Relaxed structures: LaHg2

Biaxial strain was applied to LaHg2 in the (0001) plane. Positive strain is tensile. The atoms and the rest of the lattice relaxed, so that the only stress is the imposed one.

LaHg2 (P6/mmm), relaxed in PBEsol (Quantum ESPRESSO):
{"group": "P6/mmm", "cell": {"a": 4.996, "c": 3.503}, "sites": [["Hg", "2d", "1/3", "2/3", 0.5], ["La", "1a", 0, 0, 0]]}

LaHg2 (P6/mmm), relaxed in LDA (VASP):
{"group": "P6/mmm", "cell": {"a": 4.979, "c": 3.407}, "sites": [["Hg", "2d", "1/3", "2/3", 0.5], ["La", "1a", 0, 0, 0]]}

LaHg2 (P6/mmm), -1% biaxial strain in the (0001) plane, relaxed in r2SCAN (VASP):
{"group": "P6/mmm", "cell": {"a": 4.966, "c": 3.726}, "sites": [["Hg", "2d", "1/3", "2/3", 0.5], ["La", "1a", 0, 0, 0]]}

LaHg2 (P6/mmm), -1% biaxial strain in the (0001) plane, relaxed in PBEsol (Quantum ESPRESSO):
{"group": "P6/mmm", "cell": {"a": 4.946, "c": 3.562}, "sites": [["Hg", "2d", "1/3", "2/3", 0.5], ["La", "1a", 0, 0, 0]]}

LaHg2 (P6/mmm), -2% biaxial strain in the (0001) plane, relaxed in r2SCAN (VASP):
{"group": "P6/mmm", "cell": {"a": 4.916, "c": 3.791}, "sites": [["Hg", "2d", "1/3", "2/3", 0.5], ["La", "1a", 0, 0, 0]]}

LaHg2 (P6/mmm), -2% biaxial strain in the (0001) plane, relaxed in PBEsol (Quantum ESPRESSO):
{"group": "P6/mmm", "cell": {"a": 4.896, "c": 3.616}, "sites": [["Hg", "2d", "1/3", "2/3", 0.5], ["La", "1a", 0, 0, 0]]}

LaHg2 (P6/mmm), -3% biaxial strain in the (0001) plane, relaxed in r2SCAN (VASP):
{"group": "P6/mmm", "cell": {"a": 4.866, "c": 3.852}, "sites": [["Hg", "2d", "1/3", "2/3", 0.5], ["La", "1a", 0, 0, 0]]}

LaHg2 (P6/mmm), -3% biaxial strain in the (0001) plane, relaxed in PBEsol (Quantum ESPRESSO):
{"group": "P6/mmm", "cell": {"a": 4.846, "c": 3.677}, "sites": [["Hg", "2d", "1/3", "2/3", 0.5], ["La", "1a", 0, 0, 0]]}

LaHg2 (P6/mmm), -3% biaxial strain in the (0001) plane, relaxed in LDA (VASP):
{"group": "P6/mmm", "cell": {"a": 4.829, "c": 3.599}, "sites": [["Hg", "2d", "1/3", "2/3", 0.5], ["La", "1a", 0, 0, 0]]}

LaHg2 (P6/mmm), -3% biaxial strain in the (0001) plane, other dimensions held, relaxed in r2SCAN (VASP):
{"group": "P6/mmm", "cell": {"a": 4.866, "c": 3.674}, "sites": [["Hg", "2d", "1/3", "2/3", 0.5], ["La", "1a", 0, 0, 0]]}

LaHg2 (P6/mmm), -3% biaxial strain in the (0001) plane, other dimensions held, relaxed in PBEsol (Quantum ESPRESSO):
{"group": "P6/mmm", "cell": {"a": 4.846, "c": 3.504}, "sites": [["Hg", "2d", "1/3", "2/3", 0.5], ["La", "1a", 0, 0, 0]]}
